Relaxed structures: YAsTe

In YAsTe, one Te atom in 8 was replaced by Sb or Bi. All runs used one cell of 24 atoms, in which the atoms and the lattice relaxed.

YAsTe (Pnma), relaxed in r2SCAN (our DFT code):
{"group": "Pnma", "cell": {"a": 18.432, "b": 4.054, "c": 4.125}, "sites": [["As", "4c", 0.0038, 0.25, 0.6943], ["Te", "4c", 0.187, 0.75, 0.7287], ["Y", "4c", 0.1289, 0.25, 0.2265]]}

YAsTe (Pnma), relaxed in PBEsol (our DFT code):
{"group": "Pnma", "cell": {"a": 17.939, "b": 4.04, "c": 3.989}, "sites": [["As", "4c", 0.0001, 0.25, 0.7378], ["Te", "4c", 0.1875, 0.25, 0.2576], ["Y", "4c", 0.1266, 0.75, 0.7589]]}

YAsTe (Pnma), relaxed in r2SCAN+D3(BJ) (our DFT code):
{"group": "Pnma", "cell": {"a": 18.248, "b": 4.032, "c": 4.101}, "sites": [["As", "4c", 0.0035, 0.25, 0.6963], ["Te", "4c", 0.1876, 0.75, 0.7273], ["Y", "4c", 0.1291, 0.25, 0.225]]}

YAsTe (Pnma), relaxed in LDA (CP2K):
{"group": "Pnma", "cell": {"a": 17.832, "b": 4.013, "c": 3.969}, "sites": [["As", "4c", 0.0001, 0.25, 0.7408], ["Te", "4c", 0.1867, 0.25, 0.256], ["Y", "4c", 0.1263, 0.75, 0.757]]}

Sb substituting for Te in YAsTe (Pnma), 1 in 8, relaxed in r2SCAN (our DFT code):
24
Lattice="-0.007 4.0719 4.1014 -0.007 -4.0719 4.1014 18.3218 0 -0.0315" pbc="T T T"
Y 11.499 1.018 1.086
Te 14.891 1.018 1.086
As 18.309 -0.97 1.178
Y 6.777 -1.015 2.933
As 0.042 1.018 2.86
Te 3.441 -1.026 3.035
Te 12.565 -1.019 3.127
Y 15.99 -1.031 3.14
Te 12.565 3.055 3.127
Y 15.99 3.067 3.14
As 9.205 -3.054 3.265
As 9.204 1.018 3.264
As 9.072 -1.007 4.865
As 9.072 3.043 4.865
Sb 5.831 -3.054 4.973
Te 5.693 1.018 4.998
Y 2.312 -3.054 5.062
Y 2.296 1.018 5.082
Y 11.517 1.018 5.19
Te 14.906 1.018 5.175
As 18.302 -1.066 5.28
Y 6.77 -1.021 7.035
Te 3.434 -1.01 7.137
As 0.014 1.018 7.152

Sb substituting for Te in YAsTe (Pnma), 1 in 8, relaxed in PBEsol (our DFT code):
24
Lattice="0.0044 4.0003 4.0147 0.0044 -4.0003 4.0147 17.9488 0 0.0194" pbc="T T T"
As 0.009 -0.952 1.032
Te 14.566 1 1.046
Y 11.248 1 1.058
As 0.011 1 2.928
As 0.013 -3 3.028
Te 3.401 -0.998 2.983
Y 6.679 -1 2.976
As 8.971 -3 3.104
Te 12.35 -1 3.057
Y 15.683 -1.001 3.056
As 8.97 1 3.094
Te 12.35 3 3.057
Y 15.683 3.001 3.056
Y 2.267 -3 4.985
Sb 5.692 -3 4.989
As 0.013 -1.048 5.047
As 8.958 -1.002 4.967
Y 2.25 1 4.992
Te 5.576 1 4.991
As 8.958 3.002 4.967
Y 11.266 1 5.073
Te 14.585 1 5.059
Te 3.405 -1.003 6.998
Y 6.683 -1 6.991

Sb substituting for Te in YAsTe (Pnma), 1 in 8, relaxed in r2SCAN+D3(BJ) (our DFT code):
24
Lattice="-0.0068 4.0459 4.0723 -0.0068 -4.0459 4.0723 18.1663 0 -0.0304" pbc="T T T"
Y 11.402 1.011 1.083
Te 14.756 1.011 1.084
As 18.155 -0.964 1.157
Y 6.724 -1.008 2.908
As 0.035 1.011 2.855
Te 3.418 -1.02 3.01
Te 12.469 -1.012 3.11
Y 15.851 -1.022 3.123
Te 12.469 3.035 3.11
Y 15.851 3.045 3.123
As 9.122 -3.034 3.229
As 9.122 1.011 3.228
As 9.003 -1.002 4.844
As 9.003 3.025 4.844
Sb 5.764 -3.034 4.933
Y 2.297 -3.034 5.025
Y 2.275 1.011 5.042
Te 5.639 1.011 4.958
Te 14.771 1.011 5.144
As 18.148 -1.059 5.23
Y 11.419 1.011 5.159
Y 6.717 -1.015 6.98
Te 3.411 -1.003 7.083
As 0.011 1.011 7.107

Sb substituting for Te in YAsTe (Pnma), 1 in 8, relaxed in LDA (CP2K):
24
Lattice="0.0047 3.9818 3.9834 0.0047 -3.9818 3.9834 17.8463 0 0.021" pbc="T T T"
As 0.011 -0.948 1.013
Y 11.172 0.995 1.042
Te 14.499 0.995 1.031
As 0.012 0.995 2.918
As 0.014 -2.986 3.016
Te 3.375 -0.994 2.971
Y 6.645 -0.994 2.962
Te 12.26 -0.996 3.026
Y 15.6 -0.996 3.023
Te 12.26 2.987 3.026
Y 15.6 2.987 3.023
As 8.914 -2.986 3.062
As 8.912 0.995 3.053
As 8.908 -0.998 4.943
As 8.908 2.989 4.943
Y 2.254 -2.986 4.96
Sb 5.678 -2.986 4.957
As 0.016 -1.043 4.996
Y 2.237 0.995 4.964
Te 5.557 0.995 4.96
Y 11.192 0.995 5.025
Te 14.519 0.995 5.013
Y 6.65 -0.996 6.945
Te 3.38 -0.997 6.954

Bi substituting for Te in YAsTe (Pnma), 1 in 8, relaxed in r2SCAN (our DFT code) (doubtful: the cells may differ in a second way, such as a distortion that only some of them made, so their differences needn't come from the stated change):
24
Lattice="-0.0019 4.121 4.1203 -0.0019 -4.121 4.1203 18.1608 0 -0.0086" pbc="T T T"
Y 2.083 1.03 1.036
Te 14.805 1.03 1.023
Te 3.401 -1.034 3.097
Y 6.785 -1.031 3.083
Te 12.42 -1.03 3.083
Y 15.852 -1.03 3.083
Te 3.401 3.094 3.097
Te 12.42 3.09 3.083
Y 15.852 3.091 3.083
As 0.004 1.03 3.312
As 9.08 1.03 3.296
Bi 5.876 -3.091 5.142
Y 11.258 -3.091 5.141
As 9.08 -0.817 5.139
Te 5.666 1.03 5.144
Y 11.475 1.03 5.144
Te 14.765 1.03 5.143
As 9.08 2.878 5.139
As 0.004 -0.812 5.153
Y 2.385 1.03 5.155
As 0.004 2.872 5.153
As 0.003 1.03 6.998
As 9.079 1.03 6.992
Y 6.783 -1.03 7.203

Bi substituting for Te in YAsTe (Pnma), 1 in 8, relaxed in PBEsol (our DFT code):
24
Lattice="-0.0001 4.0233 4.0182 -0.0001 -4.0233 4.0182 17.9455 0 -0.0005" pbc="T T T"
Y 2.177 1.006 1.005
Bi 5.653 1.006 1.005
Y 11.24 1.006 1.004
Te 14.566 1.006 1.004
Te 3.371 -1.006 3.014
Y 6.714 -1.006 3.014
Te 12.348 -1.006 3.013
Y 15.668 -1.006 3.013
As 8.977 1.006 3.04
Te 3.371 3.018 3.014
Y 6.714 3.017 3.014
Te 12.348 3.018 3.013
Y 15.668 3.018 3.013
As 17.938 1.006 3.088
As 8.977 -0.978 5.023
As 17.938 -0.931 5.022
Y 2.282 1.006 5.023
Te 5.601 1.006 5.023
Y 11.282 1.006 5.022
Te 14.57 1.006 5.022
As 17.938 2.942 5.022
As 8.977 2.99 5.023
As 8.977 1.006 7.004
As 17.938 1.006 6.957

Bi substituting for Te in YAsTe (Pnma), 1 in 8, relaxed in r2SCAN+D3(BJ) (our DFT code) (doubtful: the cells may differ in a second way, such as a distortion that only some of them made, so their differences needn't come from the stated change):
24
Lattice="-0.0008 4.0946 4.0952 -0.0008 -4.0946 4.0952 18.0048 0 -0.0039" pbc="T T T"
Y 2.077 1.024 1.025
Te 14.664 1.024 1.022
Te 3.378 -1.025 3.074
Y 6.727 -1.024 3.067
Te 12.323 -1.023 3.069
Y 15.712 -1.024 3.069
Te 3.378 3.072 3.074
Te 12.323 3.071 3.069
Y 15.712 3.071 3.069
As 0.005 1.024 3.28
As 9.005 1.024 3.271
Bi 5.802 -3.071 5.115
Y 11.168 -3.071 5.116
As 0.004 -0.814 5.121
As 9.004 -0.819 5.113
Y 2.365 1.024 5.12
Te 5.617 1.024 5.115
Y 11.38 1.024 5.117
Te 14.637 1.024 5.117
As 0.004 2.862 5.121
As 9.004 2.866 5.113
As 0.005 1.024 6.96
As 9.004 1.024 6.962
Y 6.727 -1.023 7.163

Bi substituting for Te in YAsTe (Pnma), 1 in 8, relaxed in LDA (CP2K):
24
Lattice="-0.0009 4.0179 4.0178 -0.0009 -4.0179 4.0178 17.7273 0 -0.0041" pbc="T T T"
Bi 5.643 1.004 1.003
Y 11.014 1.004 1.001
Te 14.407 1.004 1.002
Te 3.329 -1.004 3.011
Y 6.626 -1.004 3.013
Te 12.144 -1.005 3.01
Y 15.487 -1.005 3.011
Y 6.626 3.013 3.013
Te 12.144 3.014 3.01
Y 15.487 3.014 3.011
As 0 1.004 3.105
As 8.87 1.004 3.173
Y 2.156 -3.013 5.019
As -0.002 -0.909 5.025
As 8.869 -0.842 5.022
Y 2.273 1.004 5.019
Te 5.515 1.004 5.021
Y 11.183 1.004 5.018
Te 14.418 1.004 5.019
As -0.002 2.918 5.025
As 8.869 2.851 5.022
As -0.001 1.004 6.935
As 8.868 1.004 6.866
Te 3.328 -1.004 7.029
